Relaxed structures: InGaAlSb3

In InGaAlSb3, one In atom in 6 (site 1 of 2) was replaced by Ge, Hg or Pb. All runs used one cell of 36 atoms, in which the atoms and the lattice relaxed.

Ge substituting for In (site 1 of 2) in InGaAlSb3 (P3m1), 1 in 6, relaxed in r2SCAN:
{"group": "P31m", "cell": {"a": 7.709, "c": 21.697}, "sites": [["Al", "3c", 0, 0.6657, 0.1658], ["Al", "3c", 0, 0.6697, 0.6671], ["Ga", "1a", 0, 0, 0.3264], ["Ga", "2b", "1/3", "2/3", 0.3268], ["Ga", "3c", 0, 0.3325, 0.0038], ["Ge", "1a", 0, 0, 0.8364], ["In", "2b", "1/3", "2/3", 0.8391], ["In", "3c", 0, 0.3334, 0.4975], ["Sb", "1a", 0, 0, 0.4491], ["Sb", "1a", 0, 0, 0.9629], ["Sb", "2b", "1/3", "2/3", 0.4492], ["Sb", "2b", "1/3", "2/3", 0.9681], ["Sb", "3c", 0, 0.3315, 0.1267], ["Sb", "3c", 0, 0.3349, 0.6288], ["Sb", "3c", 0, 0.6659, 0.289], ["Sb", "3c", 0, 0.6764, 0.7908]]}

Ge substituting for In (site 1 of 2) in InGaAlSb3 (P3m1), 1 in 6, relaxed in PBEsol:
{"group": "P31m", "cell": {"a": 7.678, "c": 21.593}, "sites": [["Al", "3c", 0, 0.6654, 0.1657], ["Al", "3c", 0, 0.6698, 0.667], ["Ga", "1a", 0, 0, 0.3262], ["Ga", "2b", "1/3", "2/3", 0.3268], ["Ga", "3c", 0, 0.3322, 0.0036], ["Ge", "1a", 0, 0, 0.8364], ["In", "2b", "1/3", "2/3", 0.8393], ["In", "3c", 0, 0.3333, 0.4976], ["Sb", "1a", 0, 0, 0.4491], ["Sb", "1a", 0, 0, 0.9627], ["Sb", "2b", "1/3", "2/3", 0.4493], ["Sb", "2b", "1/3", "2/3", 0.9683], ["Sb", "3c", 0, 0.3312, 0.1267], ["Sb", "3c", 0, 0.335, 0.6288], ["Sb", "3c", 0, 0.6658, 0.2892], ["Sb", "3c", 0, 0.6761, 0.7908]]}

Hg substituting for In (site 1 of 2) in InGaAlSb3 (P3m1), 1 in 6, relaxed in r2SCAN:
{"group": "P31m", "cell": {"a": 7.682, "c": 21.82}, "sites": [["Al", "3c", 0, 0.6658, 0.6669], ["Al", "3c", 0, 0.6671, 0.1662], ["Ga", "1a", 0, 0, 0.3279], ["Ga", "2b", "1/3", "2/3", 0.3279], ["Ga", "3c", 0, 0.3323, 0.0049], ["Hg", "1a", 0, 0, 0.8409], ["In", "2b", "1/3", "2/3", 0.8357], ["In", "3c", 0, 0.3333, 0.4982], ["Sb", "1a", 0, 0, 0.4492], ["Sb", "1a", 0, 0, 0.967], ["Sb", "2b", "1/3", "2/3", 0.4492], ["Sb", "2b", "1/3", "2/3", 0.9659], ["Sb", "3c", 0, 0.3328, 0.6277], ["Sb", "3c", 0, 0.334, 0.1276], ["Sb", "3c", 0, 0.6668, 0.2891], ["Sb", "3c", 0, 0.6724, 0.7886]]}

Hg substituting for In (site 1 of 2) in InGaAlSb3 (P3m1), 1 in 6, relaxed in PBEsol:
{"group": "P31m", "cell": {"a": 7.658, "c": 21.699}, "sites": [["Al", "3c", 0, 0.6656, 0.6671], ["Al", "3c", 0, 0.6672, 0.166], ["Ga", "1a", 0, 0, 0.3273], ["Ga", "2b", "1/3", "2/3", 0.3272], ["Ga", "3c", 0, 0.3323, 0.0044], ["Hg", "1a", 0, 0, 0.841], ["In", "2b", "1/3", "2/3", 0.836], ["In", "3c", 0, 0.3333, 0.4984], ["Sb", "1a", 0, 0, 0.449], ["Sb", "1a", 0, 0, 0.9669], ["Sb", "2b", "1/3", "2/3", 0.449], ["Sb", "2b", "1/3", "2/3", 0.9661], ["Sb", "3c", 0, 0.3326, 0.6279], ["Sb", "3c", 0, 0.334, 0.1274], ["Sb", "3c", 0, 0.6668, 0.2893], ["Sb", "3c", 0, 0.6732, 0.7892]]}

Pb substituting for In (site 1 of 2) in InGaAlSb3 (P3m1), 1 in 6, relaxed in r2SCAN:
{"group": "P31m", "cell": {"a": 7.741, "c": 21.862}, "sites": [["Al", "3c", 0, 0.6654, 0.664], ["Al", "3c", 0, 0.667, 0.1674], ["Ga", "1a", 0, 0, 0.3265], ["Ga", "2b", "1/3", "2/3", 0.327], ["Ga", "3c", 0, 0.3357, 0.0069], ["In", "2b", "1/3", "2/3", 0.8395], ["In", "3c", 0, 0.3325, 0.4959], ["Pb", "1a", 0, 0, 0.8379], ["Sb", "1a", 0, 0, 0.448], ["Sb", "1a", 0, 0, 0.9735], ["Sb", "2b", "1/3", "2/3", 0.4487], ["Sb", "2b", "1/3", "2/3", 0.9686], ["Sb", "3c", 0, 0.3321, 0.6262], ["Sb", "3c", 0, 0.3338, 0.129], ["Sb", "3c", 0, 0.6542, 0.7862], ["Sb", "3c", 0, 0.6665, 0.2898]]}

Pb substituting for In (site 1 of 2) in InGaAlSb3 (P3m1), 1 in 6, relaxed in PBEsol:
{"group": "P31m", "cell": {"a": 7.71, "c": 21.749}, "sites": [["Al", "3c", 0, 0.6655, 0.6639], ["Al", "3c", 0, 0.6667, 0.1673], ["Ga", "1a", 0, 0, 0.3263], ["Ga", "2b", "1/3", "2/3", 0.327], ["Ga", "3c", 0, 0.3355, 0.0067], ["In", "2b", "1/3", "2/3", 0.8399], ["In", "3c", 0, 0.3323, 0.496], ["Pb", "1a", 0, 0, 0.8376], ["Sb", "1a", 0, 0, 0.4479], ["Sb", "1a", 0, 0, 0.9731], ["Sb", "2b", "1/3", "2/3", 0.4488], ["Sb", "2b", "1/3", "2/3", 0.9689], ["Sb", "3c", 0, 0.3321, 0.6262], ["Sb", "3c", 0, 0.3335, 0.129], ["Sb", "3c", 0, 0.6539, 0.7864], ["Sb", "3c", 0, 0.6663, 0.29]]}
